Relaxed structures: AlAs

In AlAs, every Al atom was replaced by Ga or In. Each began in the structure of AlAs, and the atoms and the lattice relaxed within its symmetry.

AlAs (P63/mmc), relaxed in r2SCAN-L (VASP):
{"group": "P6_3/mmc", "cell": {"a": 3.757, "c": 5.932}, "sites": [["Al", "2a", 0, 0, 0], ["As", "2c", "1/3", "2/3", 0.25]]}

AlAs (P63/mmc), relaxed in HSE12s (VASP):
{"group": "P6_3/mmc", "cell": {"a": 3.731, "c": 5.9}, "sites": [["Al", "2a", 0, 0, 0], ["As", "2c", "1/3", "2/3", 0.25]]}

AlAs (P63/mmc), relaxed in BLYP (SIESTA):
{"group": "P6_3/mmc", "cell": {"a": 3.881, "c": 6.159}, "sites": [["Al", "2a", 0, 0, 0], ["As", "2c", "1/3", "2/3", 0.25]]}

GaAs (P63/mmc), relaxed in r2SCAN (VASP):
{"group": "P6_3/mmc", "cell": {"a": 3.737, "c": 6.318}, "sites": [["As", "2c", "1/3", "2/3", 0.25], ["Ga", "2a", 0, 0, 0]]}

GaAs (P63/mmc), relaxed in r2SCAN-L (VASP):
{"group": "P6_3/mmc", "cell": {"a": 3.744, "c": 6.363}, "sites": [["As", "2c", "1/3", "2/3", 0.25], ["Ga", "2a", 0, 0, 0]]}

GaAs (P63/mmc), relaxed in HSE06 (VASP):
{"group": "P6_3/mmc", "cell": {"a": 3.731, "c": 6.308}, "sites": [["As", "2c", "1/3", "2/3", 0.25], ["Ga", "2a", 0, 0, 0]]}

GaAs (P63/mmc), relaxed in BLYP (SIESTA):
{"group": "P6_3/mmc", "cell": {"a": 3.926, "c": 6.633}, "sites": [["As", "2c", "1/3", "2/3", 0.25], ["Ga", "2a", 0, 0, 0]]}

InAs (P63/mmc), relaxed in r2SCAN (VASP):
{"group": "P6_3/mmc", "cell": {"a": 3.994, "c": 6.755}, "sites": [["As", "2c", "1/3", "2/3", 0.25], ["In", "2a", 0, 0, 0]]}

InAs (P63/mmc), relaxed in PBEsol (GPAW):
{"group": "P6_3/mmc", "cell": {"a": 3.946, "c": 6.763}, "sites": [["As", "2c", "1/3", "2/3", 0.25], ["In", "2a", 0, 0, 0]]}

InAs (P63/mmc), relaxed in r2SCAN-L (VASP):
{"group": "P6_3/mmc", "cell": {"a": 4.004, "c": 6.796}, "sites": [["As", "2c", "1/3", "2/3", 0.25], ["In", "2a", 0, 0, 0]]}

InAs (P63/mmc), relaxed in HSE12s (VASP):
{"group": "P6_3/mmc", "cell": {"a": 3.965, "c": 6.741}, "sites": [["As", "2c", "1/3", "2/3", 0.25], ["In", "2a", 0, 0, 0]]}

InAs (P63/mmc), relaxed in HSE06 (VASP):
{"group": "P6_3/mmc", "cell": {"a": 3.973, "c": 6.758}, "sites": [["As", "2c", "1/3", "2/3", 0.25], ["In", "2a", 0, 0, 0]]}

InAs (P63/mmc), relaxed in BLYP (SIESTA):
{"group": "P6_3/mmc", "cell": {"a": 4.164, "c": 7.082}, "sites": [["As", "2c", "1/3", "2/3", 0.25], ["In", "2a", 0, 0, 0]]}

GaAs (P63/mmc), held on the lattice of AlAs, relaxed in r2SCAN (VASP):
{"group": "P6_3/mmc", "cell": {"a": 3.752, "c": 5.929}, "sites": [["As", "2c", "1/3", "2/3", 0.25], ["Ga", "2a", 0, 0, 0]]}

GaAs (P63/mmc), held on the lattice of AlAs, relaxed in PBEsol (GPAW):
{"group": "P6_3/mmc", "cell": {"a": 3.739, "c": 5.975}, "sites": [["As", "2c", "1/3", "2/3", 0.25], ["Ga", "2a", 0, 0, 0]]}

GaAs (P63/mmc), held on the lattice of AlAs, relaxed in r2SCAN-L (VASP):
{"group": "P6_3/mmc", "cell": {"a": 3.757, "c": 5.932}, "sites": [["As", "2c", "1/3", "2/3", 0.25], ["Ga", "2a", 0, 0, 0]]}

GaAs (P63/mmc), held on the lattice of AlAs, relaxed in HSE06 (VASP):
{"group": "P6_3/mmc", "cell": {"a": 3.742, "c": 5.924}, "sites": [["As", "2c", "1/3", "2/3", 0.25], ["Ga", "2a", 0, 0, 0]]}

GaAs (P63/mmc), held on the lattice of AlAs, relaxed in BLYP (SIESTA):
{"group": "P6_3/mmc", "cell": {"a": 3.881, "c": 6.159}, "sites": [["As", "2c", "1/3", "2/3", 0.25], ["Ga", "2a", 0, 0, 0]]}
